Relaxed structures: K6MnO4

In K6MnO4, one Mn atom in 4 was replaced by Fe, In or Au. All runs used one cell of 44 atoms, in which the atoms and the lattice relaxed.

Fe substituting for Mn in K6MnO4 (P63mc), 1 in 4, spin-polarized, relaxed in PBEsol:
{"group": "P3m1", "cell": {"a": 8.557, "c": 13.003}, "sites": [["Fe", "1a", 0, 0, 0.1248], ["K", "3d", 0.0428, 0.5214, 0.2353], ["K", "3d", 0.0443, 0.5222, 0.7363], ["K", "3d", 0.1899, 0.3798, 0.4877], ["K", "3d", 0.192, 0.3841, 0.9866], ["K", "3d", 0.2595, 0.1298, 0.8214], ["K", "3d", 0.2613, 0.1306, 0.3242], ["K", "3d", 0.4078, 0.2039, 0.5713], ["K", "3d", 0.4085, 0.2042, 0.0691], ["Mn", "1a", 0, 0, 0.6252], ["Mn", "1c", "2/3", "1/3", 0.3745], ["Mn", "1c", "2/3", "1/3", 0.8733], ["O", "1a", 0, 0, 0.4708], ["O", "1a", 0, 0, 0.9776], ["O", "1c", "2/3", "1/3", 0.2198], ["O", "1c", "2/3", "1/3", 0.7195], ["O", "3d", 0.121, 0.2421, 0.1742], ["O", "3d", 0.1292, 0.2583, 0.6769], ["O", "3d", 0.537, 0.0741, 0.4254], ["O", "3d", 0.5372, 0.0744, 0.9252]]}

In substituting for Mn in K6MnO4 (P63mc), 1 in 4, spin-polarized, relaxed in PBEsol:
{"group": "P3m1", "cell": {"a": 8.619, "c": 13.058}, "sites": [["In", "1a", 0, 0, 0.1269], ["K", "3d", 0.0445, 0.5222, 0.736], ["K", "3d", 0.0448, 0.5224, 0.2369], ["K", "3d", 0.1897, 0.3794, 0.4884], ["K", "3d", 0.1932, 0.3865, 0.9839], ["K", "3d", 0.2594, 0.1297, 0.8188], ["K", "3d", 0.2672, 0.1336, 0.3285], ["K", "3d", 0.4088, 0.2044, 0.5721], ["K", "3d", 0.4167, 0.2084, 0.0676], ["Mn", "1a", 0, 0, 0.6238], ["Mn", "1c", "2/3", "1/3", 0.3751], ["Mn", "1c", "2/3", "1/3", 0.8714], ["O", "1a", 0, 0, 0.47], ["O", "1a", 0, 0, 0.9662], ["O", "1c", "2/3", "1/3", 0.2203], ["O", "1c", "2/3", "1/3", 0.7188], ["O", "3d", 0.1282, 0.2564, 0.6755], ["O", "3d", 0.1331, 0.2661, 0.1793], ["O", "3d", 0.5383, 0.0765, 0.4263], ["O", "3d", 0.5383, 0.0766, 0.9246]]}
